Tetragonal RuTl3 from first principles

RuTl3 was derived from RuIn3 (P42/mnm) by replacing In by Tl.

How was it computed?
VASP relaxed the cell in r2SCAN, with PBE PAW potentials (Ru_pv, Tl_d), a 450 eV cutoff, Gaussian smearing of 0.02 eV. That geometry also served for the hybrid HSE06@PBE (GPAW). A copy was also relaxed with PBEsol (GPAW).

Computing times, on virtual CPUs of a shared server
Method | k-points | One run
r2SCAN (VASP) | 4×4×4 | not given
r2SCAN (GPAW) | 4×4×4 | 22 min on 8 CPUs
PBEsol (GPAW) | 4×4×4 | 1.9 min on 8 CPUs
SCAN (VASP) | 4×4×4 | not given
HSE06@PBE (GPAW) | 2×2×2 | 4.6 min on 6 CPUs
One run is the wall time to compute the 16-atom cell from scratch, at fixed geometry with those k-points, plus any analysis of its bands, orbitals and charges, which differs between methods.

The HSE06@PBE k-mesh misses a band edge, which was reached by a step of 0.33 eV along the r2SCAN bands. Spin-orbit coupling is left out of the properties listed below, though the crystal holds Tl.

Where are the atoms?
The crystal is tetragonal (P42/mnm). Its primitive cell in fractional coordinates:
a, b, c = 7.212, 7.212, 7.517 Å; α, β, γ = 90°, 90°, 90°
Ru 0.6564 0.6564 0
Ru 0.1564 0.8436 0.5
Ru 0.8436 0.1564 0.5
Ru 0.3436 0.3436 0
Tl 0.1555 0.1555 0.2624
Tl 0.6555 0.3445 0.7624
Tl 0.1555 0.1555 0.7376
Tl 0.8445 0.8445 0.7376
Tl 0.6555 0.3445 0.2376
Tl 0.5 0 0
Tl 0 0.5 0
Tl 0.3445 0.6555 0.7624
Tl 0.3445 0.6555 0.2376
Tl 0.8445 0.8445 0.2624
Tl 0.5 0 0.5
Tl 0 0.5 0.5

What does the calculation predict?
Method | Band gap (eV) | Formation energy (eV/atom) | Volume per atom (Å³) | Highest TO phonon at Γ (cm⁻¹)
r2SCAN | 0.24 | 0.164 | 24.44 | n/a
HSE06@PBE | 0.39 | n/a | n/a | n/a
PBEsol | 0.14 | 0.160 | 23.55 | 212

What is known of its stability?
At 0 K, PBEsol finds no imaginary vibration at the zone centre. In r2SCAN it is unstable against its elements.